Relaxed structures: AgNi2GaF8

One point defect at a time was put into AgNi2GaF8: F vacancy (4-fold site); F vacancy (2-fold site); Ga-on-Ni antisite. The perfect cell has 24 atoms. Its lattice was held, and the atoms relaxed.

A neutral F vacancy (4-fold site) in AgNi2GaF8 (Cmmm), 24-atom cell, spin-polarized, relaxed in r2SCAN:
{"group": "Imm2", "cell": {"a": 6.648, "b": 12.953, "c": 6.796}, "sites": [["Ag", "2a", 0, 0, 0.1804], ["Ag", "2b", 0, 0.5, 0.0086], ["F", "2a", 0, 0, 0.6155], ["F", "2b", 0, 0.5, 0.3324], ["F", "2b", 0, 0.5, 0.6783], ["F", "4d", 0, 0.2501, 0.7015], ["F", "4d", 0, 0.256, 0.2853], ["F", "8e", 0.1947, 0.1373, 0.0035], ["F", "8e", 0.2024, 0.345, 0.9845], ["Ga", "4d", 0, 0.2437, 0.9884], ["Ni", "4d", 0, 0.1313, 0.4757], ["Ni", "4d", 0, 0.3753, 0.5017]]}

A neutral F vacancy (4-fold site) in AgNi2GaF8 (Cmmm), 24-atom cell, spin-polarized, relaxed in PBEsol:
{"group": "Imm2", "cell": {"a": 6.666, "b": 12.91, "c": 6.758}, "sites": [["Ag", "2a", 0, 0, 0.1808], ["Ag", "2b", 0, 0.5, 0.0105], ["F", "2a", 0, 0, 0.606], ["F", "2b", 0, 0.5, 0.333], ["F", "2b", 0, 0.5, 0.6818], ["F", "4d", 0, 0.2498, 0.7001], ["F", "4d", 0, 0.2565, 0.2876], ["F", "8e", 0.1943, 0.1358, 0.0062], ["F", "8e", 0.2023, 0.347, 0.984], ["Ga", "4d", 0, 0.2438, 0.9881], ["Ni", "4d", 0, 0.1313, 0.47], ["Ni", "4d", 0, 0.3754, 0.5041]]}

A neutral F vacancy (2-fold site) in AgNi2GaF8 (Cmmm), 24-atom cell, spin-polarized, relaxed in r2SCAN:
23
Lattice="-6.6478 0 0 0 -6.7959 0 3.3239 3.3979 6.4763" pbc="T T T"
Ag -5.873 0 0.609
Ni -0.009 -3.398 1.592
Ni -3.424 0 1.583
F -1.428 0 1.794
F -4.661 -3.398 1.906
F -1.997 -3.398 2.032
Ga -0.082 0 3.117
F -0.018 -4.784 3.189
F -0.018 -2.012 3.189
F -3.381 -1.389 3.204
F -3.381 1.389 3.204
Ga -3.392 -3.398 3.31
F 1.338 0 4.36
F -1.341 0 4.51
F 1.955 -3.398 4.641
F -2.064 -3.398 4.664
Ni -0.04 -3.398 4.799
Ni -3.33 0 4.821
F -0.156 -2.219 6.44
Ag 0.246 0 6.441
F -0.156 2.219 6.44
F 3.296 -1.215 6.453
F 3.296 1.215 6.453

A neutral F vacancy (2-fold site) in AgNi2GaF8 (Cmmm), 24-atom cell, spin-polarized, relaxed in PBEsol:
23
Lattice="-6.6659 0 0 0 -6.7581 0 3.333 3.3791 6.4551" pbc="T T T"
Ag -5.857 0 0.636
Ni -0.006 -3.379 1.582
Ni -3.433 0 1.555
F -1.386 0 1.767
F -4.677 -3.379 1.877
F -2.005 -3.379 2.002
Ga -0.116 0 3.141
F -0.012 -4.758 3.167
F -0.012 -2 3.167
F -3.399 -1.359 3.179
F -3.399 1.359 3.179
Ga -3.404 -3.379 3.297
F 1.322 0 4.365
F -1.367 0 4.541
F 1.956 -3.379 4.63
F -2.066 -3.379 4.656
Ni -0.038 -3.379 4.775
Ni -3.356 0 4.81
F -0.143 -2.202 6.41
F 3.323 -1.214 6.444
Ag 0.21 0 6.432
F 3.323 1.214 6.444
F -0.143 2.202 6.41

A neutral Ga-on-Ni antisite in AgNi2GaF8 (Cmmm), 24-atom cell, spin-polarized, relaxed in r2SCAN:
24
Lattice="-6.6478 0 0 0 -6.7959 0 3.3239 3.3979 6.4763" pbc="T T T"
F 0 -4.586 0.036
F 0 -2.21 0.036
F -3.324 -5.621 0.298
F -3.324 -1.175 0.298
Ni 0 -3.398 1.641
Ga -3.324 0 1.723
F -4.657 -3.398 1.903
F -1.991 -3.398 1.903
F -5.219 0 1.917
F -1.429 0 1.917
F 0 -4.881 3.131
F 0 -1.915 3.131
Ga -3.324 -3.398 3.193
F -3.324 -1.359 3.159
Ga 0 0 3.219
F -3.324 1.359 3.159
F -1.982 -3.398 4.491
F 1.982 -3.398 4.491
F -1.354 0 4.505
F 1.354 0 4.505
Ni 0 -3.398 4.809
Ni -3.324 0 4.921
Ag 0 0 6.401
Ag -3.324 -3.398 6.452

A neutral Ga-on-Ni antisite in AgNi2GaF8 (Cmmm), 24-atom cell, spin-polarized, relaxed in PBEsol:
24
Lattice="-6.6659 0 0 0 -6.7581 0 3.333 3.3791 6.4551" pbc="T T T"
F 0 -4.568 0.034
F 0 -2.19 0.034
F -3.333 -5.596 0.228
F -3.333 -1.162 0.228
Ni 0 -3.379 1.635
Ga -3.333 0 1.69
F -4.676 -3.379 1.89
F -1.99 -3.379 1.89
F -5.241 0 1.903
F -1.425 0 1.903
F -3.333 -1.343 3.13
F -3.333 1.343 3.13
F 0 -4.837 3.171
Ga -3.333 -3.379 3.185
F 0 -1.921 3.171
Ga 0 0 3.235
F -1.983 -3.379 4.494
F 1.983 -3.379 4.494
F -1.368 0 4.523
F 1.368 0 4.523
Ni 0 -3.379 4.798
Ni -3.333 0 4.888
Ag -3.333 -3.379 6.432
Ag 0 0 6.399
